Relaxed structures: Na6MnCl8

A uniaxial stress strained Na6MnCl8 along [110]. Positive strain is tensile. The atoms and the rest of the lattice relaxed, so that the only stress is the imposed one.

Na6MnCl8 (Fm-3m), -3% uniaxial strain along [110], spin-polarized, relaxed in PBEsol:
{"group": "Immm", "cell": {"a": 7.645, "b": 7.981, "c": 11.192}, "sites": [["Cl", "4i", 0, 0, 0.2257], ["Cl", "4j", 0, 0.5, 0.2485], ["Cl", "8n", 0.2297, 0.2268, 0], ["Mn", "2a", 0, 0, 0], ["Na", "2b", 0, 0.5, 0.5], ["Na", "2d", 0, 0.5, 0], ["Na", "8k", 0.25, 0.25, 0.25]]}

Na6MnCl8 (Fm-3m), -1.5% uniaxial strain along [110], spin-polarized, relaxed in PBEsol:
{"group": "Immm", "cell": {"a": 7.764, "b": 7.93, "c": 11.171}, "sites": [["Cl", "4i", 0, 0, 0.2262], ["Cl", "4j", 0, 0.5, 0.2493], ["Cl", "8n", 0.2282, 0.2267, 0], ["Mn", "2a", 0, 0, 0], ["Na", "2b", 0, 0.5, 0.5], ["Na", "2d", 0, 0.5, 0], ["Na", "8k", 0.25, 0.25, 0.25]]}

Na6MnCl8 (Fm-3m), +1.5% uniaxial strain along [110], spin-polarized, relaxed in PBEsol:
{"group": "Immm", "cell": {"a": 7.837, "b": 8.0, "c": 11.121}, "sites": [["Cl", "4i", 0, 0, 0.227], ["Cl", "4j", 0, 0.5, 0.2493], ["Cl", "8n", 0.2266, 0.225, 0], ["Mn", "2a", 0, 0, 0], ["Na", "2b", 0, 0.5, 0.5], ["Na", "2d", 0, 0.5, 0], ["Na", "8k", 0.25, 0.25, 0.25]]}

Na6MnCl8 (Fm-3m), +3% uniaxial strain along [110], spin-polarized, relaxed in PBEsol:
{"group": "Immm", "cell": {"a": 7.796, "b": 8.118, "c": 11.094}, "sites": [["Cl", "4i", 0, 0, 0.2273], ["Cl", "4j", 0, 0.5, 0.2486], ["Cl", "8n", 0.2266, 0.2233, 0], ["Mn", "2a", 0, 0, 0], ["Na", "2b", 0, 0.5, 0.5], ["Na", "2d", 0, 0.5, 0], ["Na", "8k", 0.25, 0.25, 0.25]]}

Na6MnCl8 (Fm-3m), +3% uniaxial strain along [110], other dimensions held, spin-polarized, relaxed in PBEsol:
{"group": "Immm", "cell": {"a": 7.882, "b": 8.118, "c": 11.147}, "sites": [["Cl", "4i", 0, 0, 0.2265], ["Cl", "4j", 0, 0.5, 0.2489], ["Cl", "8n", 0.2252, 0.2227, 0], ["Mn", "2a", 0, 0, 0], ["Na", "2b", 0, 0.5, 0.5], ["Na", "2d", 0, 0.5, 0], ["Na", "8k", 0.25, 0.25, 0.25]]}
